Relaxed structures: ScZnInO4

A uniaxial stress strained ScZnInO4 along [11-20]. Positive strain is tensile. The atoms and the rest of the lattice relaxed, so that the only stress is the imposed one.

ScZnInO4 (R3m), -0.8% uniaxial strain along [11-20], relaxed in PBEsol:
{"group": "Cm", "cell": {"a": 5.906, "b": 3.368, "c": 9.028, "beta": 102.71}, "sites": [["In", "2a", 0.0007, 0, 0.0016], ["O", "2a", 0.119, 0, 0.3631], ["O", "2a", 0.2081, 0.5, 0.1228], ["O", "2a", 0.295, 0, 0.8865], ["O", "2a", 0.3692, 0.5, 0.6021], ["Sc", "2a", 0.2866, 0.5, 0.3605], ["Zn", "2a", 0.2215, 0, 0.6634]]}

ScZnInO4 (R3m), -1.6% uniaxial strain along [11-20], relaxed in PBEsol:
{"group": "Cm", "cell": {"a": 5.932, "b": 3.34, "c": 9.047, "beta": 102.86}, "sites": [["In", "2a", 0.001, 0, 0.0017], ["O", "2a", 0.117, 0, 0.363], ["O", "2a", 0.2086, 0.5, 0.123], ["O", "2a", 0.2944, 0, 0.8864], ["O", "2a", 0.3709, 0.5, 0.6018], ["Sc", "2a", 0.2863, 0.5, 0.3606], ["Zn", "2a", 0.2218, 0, 0.6636]]}

ScZnInO4 (R3m), -2.4% uniaxial strain along [11-20], relaxed in PBEsol:
{"group": "Cm", "cell": {"a": 5.958, "b": 3.313, "c": 9.065, "beta": 103.0}, "sites": [["In", "2a", 0.0012, 0, 0.0018], ["O", "2a", 0.1151, 0, 0.3629], ["O", "2a", 0.2091, 0.5, 0.1233], ["O", "2a", 0.2938, 0, 0.8862], ["O", "2a", 0.3726, 0.5, 0.6015], ["Sc", "2a", 0.2861, 0.5, 0.3606], ["Zn", "2a", 0.2221, 0, 0.6638]]}

ScZnInO4 (R3m), -2.4% uniaxial strain along [11-20], other dimensions held, relaxed in PBEsol:
{"group": "Cm", "cell": {"a": 5.88, "b": 3.313, "c": 9.009, "beta": 102.56}, "sites": [["In", "2a", 0.0012, 0, 0.0017], ["O", "2a", 0.1171, 0, 0.363], ["O", "2a", 0.209, 0.5, 0.1235], ["O", "2a", 0.2946, 0, 0.8858], ["O", "2a", 0.3707, 0.5, 0.6017], ["Sc", "2a", 0.2864, 0.5, 0.3606], ["Zn", "2a", 0.2211, 0, 0.6636]]}
